Relaxed structures: Sr2CoZnO2Se2

A uniaxial stress strained Sr2CoZnO2Se2 along [11-20]. Positive strain is tensile. The atoms and the rest of the lattice relaxed, so that the only stress is the imposed one.

Sr2CoZnO2Se2 (P3m1), spin-polarized, not the ground state, relaxed in PBEsol:
{"group": "P3m1", "cell": {"a": 3.977, "c": 11.459}, "sites": [["Co", "1a", 0, 0, 0.2223], ["O", "1a", 0, 0, 0.0634], ["O", "1a", 0, 0, 0.5544], ["Se", "1b", "1/3", "2/3", 0.2899], ["Se", "1c", "2/3", "1/3", 0.8018], ["Sr", "1b", "1/3", "2/3", 0.0043], ["Sr", "1c", "2/3", "1/3", 0.491], ["Zn", "1a", 0, 0, 0.7184]]}

Sr2CoZnO2Se2 (P3m1), spin-polarized, not the ground state, relaxed in r2SCAN+rVV10:
{"group": "P3m1", "cell": {"a": 4.011, "c": 11.526}, "sites": [["Co", "1a", 0, 0, 0.2214], ["O", "1a", 0, 0, 0.0618], ["O", "1a", 0, 0, 0.5557], ["Se", "1b", "1/3", "2/3", 0.293], ["Se", "1c", "2/3", "1/3", 0.8001], ["Sr", "1b", "1/3", "2/3", 0.0018], ["Sr", "1c", "2/3", "1/3", 0.4934], ["Zn", "1a", 0, 0, 0.7184]]}

Sr2CoZnO2Se2 (P3m1), -0.5% uniaxial strain along [11-20], spin-polarized, not the ground state, relaxed in HSE06:
{"group": "Cm", "cell": {"a": 6.988, "b": 4.008, "c": 11.802, "beta": 90.01}, "sites": [["Co", "2a", 0.3329, 0, 0.7812], ["O", "2a", 0.3327, 0, 0.9389], ["O", "2a", 0.334, 0, 0.4427], ["Se", "2a", 0.0003, 0, 0.7051], ["Se", "2a", 0.1663, 0.5, 0.2009], ["Sr", "2a", 0.0002, 0, 0.9991], ["Sr", "2a", 0.1665, 0.5, 0.5038], ["Zn", "2a", 0.3337, 0, 0.2827]]}

Sr2CoZnO2Se2 (P3m1), -0.5% uniaxial strain along [11-20], spin-polarized, not the ground state, relaxed in PBEsol:
{"group": "Cm", "cell": {"a": 6.896, "b": 3.957, "c": 11.478, "beta": 90.02}, "sites": [["Co", "2a", 0.3327, 0, 0.7775], ["O", "2a", 0.3322, 0, 0.9364], ["O", "2a", 0.3343, 0, 0.4455], ["Se", "2a", 0.0001, 0, 0.7104], ["Se", "2a", 0.1666, 0.5, 0.1982], ["Sr", "2a", 0.1669, 0.5, 0.5091], ["Sr", "2a", 0.4998, 0.5, 0.9957], ["Zn", "2a", 0.334, 0, 0.2817]]}

Sr2CoZnO2Se2 (P3m1), -0.5% uniaxial strain along [11-20], spin-polarized, not the ground state, relaxed in r2SCAN:
{"group": "Cm", "cell": {"a": 6.984, "b": 4.005, "c": 11.639, "beta": 90.0}, "sites": [["Co", "2a", 0.3328, 0, 0.7792], ["O", "2a", 0.3324, 0, 0.9377], ["O", "2a", 0.3343, 0, 0.4436], ["Se", "2a", 0.0002, 0, 0.7074], ["Se", "2a", 0.1665, 0.5, 0.2005], ["Sr", "2a", 0.1667, 0.5, 0.5061], ["Sr", "2a", 0.4999, 0.5, 0.998], ["Zn", "2a", 0.3339, 0, 0.282]]}

Sr2CoZnO2Se2 (P3m1), -0.5% uniaxial strain along [11-20], spin-polarized, not the ground state, relaxed in r2SCAN+rVV10:
{"group": "Cm", "cell": {"a": 6.96, "b": 3.991, "c": 11.544, "beta": 90.0}, "sites": [["Co", "2a", 0.3327, 0, 0.2213], ["O", "2a", 0.3322, 0, 0.0619], ["O", "2a", 0.3344, 0, 0.5558], ["Se", "2a", 0.0002, 0, 0.2931], ["Se", "2a", 0.1666, 0.5, 0.8002], ["Sr", "2a", 0.1668, 0.5, 0.4933], ["Sr", "2a", 0.4998, 0.5, 0.0016], ["Zn", "2a", 0.334, 0, 0.7184]]}

Sr2CoZnO2Se2 (P3m1), -1% uniaxial strain along [11-20], spin-polarized, not the ground state, relaxed in HSE06:
{"group": "Cm", "cell": {"a": 6.999, "b": 3.988, "c": 11.82, "beta": 90.01}, "sites": [["Co", "2a", 0.3324, 0, 0.7813], ["O", "2a", 0.3319, 0, 0.9388], ["O", "2a", 0.3348, 0, 0.4425], ["Se", "2a", 0.0006, 0, 0.705], ["Se", "2a", 0.166, 0.5, 0.2008], ["Sr", "2a", 0.0002, 0, 0.9993], ["Sr", "2a", 0.1665, 0.5, 0.504], ["Zn", "2a", 0.3342, 0, 0.2828]]}

Sr2CoZnO2Se2 (P3m1), -1% uniaxial strain along [11-20], spin-polarized, not the ground state, relaxed in PBEsol:
{"group": "Cm", "cell": {"a": 6.909, "b": 3.937, "c": 11.496, "beta": 90.03}, "sites": [["Co", "2a", 0.332, 0, 0.7776], ["O", "2a", 0.331, 0, 0.9363], ["O", "2a", 0.3355, 0, 0.4453], ["Se", "2a", 0.0003, 0, 0.7104], ["Se", "2a", 0.1664, 0.5, 0.1981], ["Sr", "2a", 0.1671, 0.5, 0.5092], ["Sr", "2a", 0.4996, 0.5, 0.9959], ["Zn", "2a", 0.3347, 0, 0.2818]]}

Sr2CoZnO2Se2 (P3m1), -1% uniaxial strain along [11-20], spin-polarized, not the ground state, relaxed in r2SCAN:
{"group": "Cm", "cell": {"a": 6.997, "b": 3.985, "c": 11.656, "beta": 90.01}, "sites": [["Co", "2a", 0.3322, 0, 0.7793], ["O", "2a", 0.3314, 0, 0.9376], ["O", "2a", 0.3352, 0, 0.4434], ["Se", "2a", 0.0003, 0, 0.7073], ["Se", "2a", 0.1663, 0.5, 0.2004], ["Sr", "2a", 0.1668, 0.5, 0.5062], ["Sr", "2a", 0.4999, 0.5, 0.9982], ["Zn", "2a", 0.3345, 0, 0.2821]]}

Sr2CoZnO2Se2 (P3m1), -1% uniaxial strain along [11-20], spin-polarized, not the ground state, relaxed in r2SCAN+rVV10:
{"group": "Cm", "cell": {"a": 6.973, "b": 3.971, "c": 11.562, "beta": 90.01}, "sites": [["Co", "2a", 0.332, 0, 0.7788], ["O", "2a", 0.3312, 0, 0.938], ["O", "2a", 0.3354, 0, 0.444], ["Se", "2a", 0.0002, 0, 0.7069], ["Se", "2a", 0.1665, 0.5, 0.1998], ["Sr", "2a", 0.167, 0.5, 0.5068], ["Sr", "2a", 0.4997, 0.5, 0.9985], ["Zn", "2a", 0.3347, 0, 0.2817]]}

Sr2CoZnO2Se2 (P3m1), -1.5% uniaxial strain along [11-20], spin-polarized, not the ground state, relaxed in HSE06:
{"group": "Cm", "cell": {"a": 7.011, "b": 3.967, "c": 11.839, "beta": 90.01}, "sites": [["Co", "2a", 0.3319, 0, 0.7814], ["O", "2a", 0.3311, 0, 0.9387], ["O", "2a", 0.3355, 0, 0.4423], ["Se", "2a", 0.0008, 0, 0.7049], ["Se", "2a", 0.1658, 0.5, 0.2007], ["Sr", "2a", 0.0002, 0, 0.9995], ["Sr", "2a", 0.1664, 0.5, 0.5041], ["Zn", "2a", 0.3348, 0, 0.2829]]}

Sr2CoZnO2Se2 (P3m1), -1.5% uniaxial strain along [11-20], spin-polarized, not the ground state, relaxed in PBEsol:
{"group": "Cm", "cell": {"a": 6.922, "b": 3.917, "c": 11.513, "beta": 90.05}, "sites": [["Co", "2a", 0.3313, 0, 0.7777], ["O", "2a", 0.3299, 0, 0.9361], ["O", "2a", 0.3366, 0, 0.4452], ["Se", "2a", 0.0003, 0, 0.7103], ["Se", "2a", 0.1663, 0.5, 0.198], ["Sr", "2a", 0.1674, 0.5, 0.5093], ["Sr", "2a", 0.4994, 0.5, 0.996], ["Zn", "2a", 0.3355, 0, 0.2819]]}

Sr2CoZnO2Se2 (P3m1), -1.5% uniaxial strain along [11-20], spin-polarized, not the ground state, relaxed in r2SCAN:
{"group": "Cm", "cell": {"a": 7.009, "b": 3.965, "c": 11.674, "beta": 90.02}, "sites": [["Co", "2a", 0.3315, 0, 0.7794], ["O", "2a", 0.3304, 0, 0.9375], ["O", "2a", 0.3362, 0, 0.4432], ["Se", "2a", 0.0005, 0, 0.7073], ["Se", "2a", 0.1662, 0.5, 0.2003], ["Sr", "2a", 0.1669, 0.5, 0.5063], ["Sr", "2a", 0.4998, 0.5, 0.9983], ["Zn", "2a", 0.3352, 0, 0.2822]]}

Sr2CoZnO2Se2 (P3m1), -1.5% uniaxial strain along [11-20], spin-polarized, not the ground state, relaxed in r2SCAN+rVV10:
{"group": "Cm", "cell": {"a": 6.985, "b": 3.951, "c": 11.58, "beta": 90.02}, "sites": [["Co", "2a", 0.3313, 0, 0.7789], ["O", "2a", 0.3301, 0, 0.9379], ["O", "2a", 0.3365, 0, 0.4438], ["Se", "2a", 0.0003, 0, 0.7068], ["Se", "2a", 0.1664, 0.5, 0.1997], ["Sr", "2a", 0.1671, 0.5, 0.5069], ["Sr", "2a", 0.4995, 0.5, 0.9987], ["Zn", "2a", 0.3355, 0, 0.2818]]}

Sr2CoZnO2Se2 (P3m1), -1.5% uniaxial strain along [11-20], other dimensions held, spin-polarized, not the ground state, relaxed in HSE06:
{"group": "Cm", "cell": {"a": 6.976, "b": 3.967, "c": 11.784, "beta": 90.0}, "sites": [["Co", "2a", 0.332, 0, 0.7812], ["O", "2a", 0.3314, 0, 0.9389], ["O", "2a", 0.3353, 0, 0.4426], ["Se", "2a", 0.0004, 0, 0.7045], ["Se", "2a", 0.1663, 0.5, 0.2004], ["Sr", "2a", 0.1667, 0.5, 0.5045], ["Sr", "2a", 0.5, 0.5, 0.9998], ["Zn", "2a", 0.3347, 0, 0.2826]]}

Sr2CoZnO2Se2 (P3m1), -1.5% uniaxial strain along [11-20], other dimensions held, spin-polarized, not the ground state, relaxed in PBEsol:
{"group": "Cm", "cell": {"a": 6.889, "b": 3.917, "c": 11.46, "beta": 90.0}, "sites": [["Co", "2a", 0.3317, 0, 0.7774], ["O", "2a", 0.3306, 0, 0.9364], ["O", "2a", 0.3359, 0, 0.4454], ["Se", "2a", 0.0002, 0, 0.71], ["Se", "2a", 0.1665, 0.5, 0.1976], ["Sr", "2a", 0.1672, 0.5, 0.5097], ["Sr", "2a", 0.4994, 0.5, 0.9963], ["Zn", "2a", 0.3351, 0, 0.2816]]}

Sr2CoZnO2Se2 (P3m1), -1.5% uniaxial strain along [11-20], other dimensions held, spin-polarized, not the ground state, relaxed in r2SCAN:
{"group": "Cm", "cell": {"a": 6.972, "b": 3.965, "c": 11.621, "beta": 90.0}, "sites": [["Co", "2a", 0.3319, 0, 0.7791], ["O", "2a", 0.331, 0, 0.9377], ["O", "2a", 0.3356, 0, 0.4435], ["Se", "2a", 0.0003, 0, 0.707], ["Se", "2a", 0.1664, 0.5, 0.2], ["Sr", "2a", 0.1669, 0.5, 0.5067], ["Sr", "2a", 0.4997, 0.5, 0.9986], ["Zn", "2a", 0.3348, 0, 0.2819]]}

Sr2CoZnO2Se2 (P3m1), -1.5% uniaxial strain along [11-20], other dimensions held, spin-polarized, not the ground state, relaxed in r2SCAN+rVV10:
{"group": "Cm", "cell": {"a": 6.947, "b": 3.951, "c": 11.527, "beta": 90.0}, "sites": [["Co", "2a", 0.3318, 0, 0.7786], ["O", "2a", 0.3309, 0, 0.9381], ["O", "2a", 0.3357, 0, 0.4441], ["Se", "2a", 0.0002, 0, 0.7065], ["Se", "2a", 0.1665, 0.5, 0.1994], ["Sr", "2a", 0.1671, 0.5, 0.5073], ["Sr", "2a", 0.4996, 0.5, 0.999], ["Zn", "2a", 0.335, 0, 0.2815]]}
